Relaxed structures: Li2AgAl3O6

One point defect at a time was put into Li2AgAl3O6: O vacancy (site 3 of 3); Li-on-Al antisite (site 1 of 2). The perfect cell has 36 atoms. Its lattice was held, and the atoms relaxed.

A neutral O vacancy (site 3 of 3) in Li2AgAl3O6 (C2/m), 36-atom cell, relaxed in PBE (VASP):
35
Lattice="-4.3108 5.3278 0.0015 4.3108 5.3278 0.0015 0 -4.1768 -7.431" pbc="T T T"
O -2.874 -0.01 -6.81
O 0.001 -0.01 -6.81
Li -1.437 -1.601 -6.131
Li -2.909 3.531 -6.141
Li 0.035 3.531 -6.141
O -1.437 1.912 -5.707
O 1.419 1.952 -5.695
O 0.018 7.28 -5.694
Al -2.874 0.753 -5.02
Al 0.001 0.753 -5.02
Al 2.874 0.786 -5.043
O -1.437 -0.321 -4.409
O 1.451 -0.289 -4.404
O -0.014 5.038 -4.403
Ag -1.437 3.225 -3.651
Ag 1.414 3.233 -3.627
Ag 0.023 8.561 -3.625
O -0.003 1.373 -3.162
O 1.44 6.701 -3.16
O -1.437 6.731 -3.126
Al -2.876 5.7 -2.464
Al 0.002 5.7 -2.464
Al 2.874 5.709 -2.453
O -0.006 -0.729 -1.734
O -1.437 4.596 -1.742
O 1.443 4.599 -1.733
Li -1.437 7.983 -1.221
Li 0.008 2.902 -1.061
Li 1.429 8.23 -1.06
O -2.872 6.54 -0.673
O -0.002 6.54 -0.673
O 2.874 6.577 -0.689
Al -0.02 0.046 -0.008
Al -1.437 5.351 -0.012
Al 1.457 5.374 -0.006

A neutral Li-on-Al antisite (site 1 of 2) in Li2AgAl3O6 (C2/m), 36-atom cell, spin-polarized, relaxed in PBE (VASP):
36
Lattice="-4.3108 5.3278 0.0015 4.3108 5.3278 0.0015 0 -4.1768 -7.431" pbc="T T T"
O -2.874 -0.062 -6.801
O -0.008 -0.033 -6.795
O 2.882 -0.033 -6.795
Li -1.466 -1.673 -6.303
Li 1.437 -1.668 -6.277
Li 0.029 3.655 -6.301
O 1.437 1.864 -5.67
O -1.438 1.836 -5.649
O 0.001 7.164 -5.647
Al 0 0.711 -5.018
Al -1.437 6.039 -5.016
Al 1.437 6.037 -5.012
O 1.437 -0.448 -4.498
O -1.45 -0.394 -4.33
O 0.013 4.933 -4.329
Ag -4.279 3.224 -3.674
Ag -1.469 3.224 -3.674
Ag 1.437 3.143 -3.598
O -0.11 1.469 -3.248
O 1.437 6.709 -3.166
O -1.327 6.797 -3.247
Li 1.437 0.437 -2.396
Al -0.025 5.701 -2.414
Al 2.899 5.701 -2.414
O -0.109 -0.806 -1.717
O -1.327 4.522 -1.716
O 1.437 4.614 -1.741
Li -2.874 3.223 -1.171
Li -0.008 2.943 -1.056
Li -1.429 8.27 -1.055
O -0.01 6.538 -0.639
O 2.884 6.538 -0.639
O -2.874 6.583 -0.494
Al 0.026 0.059 -0.032
Al -1.463 5.387 -0.031
Al 1.437 5.352 0.001
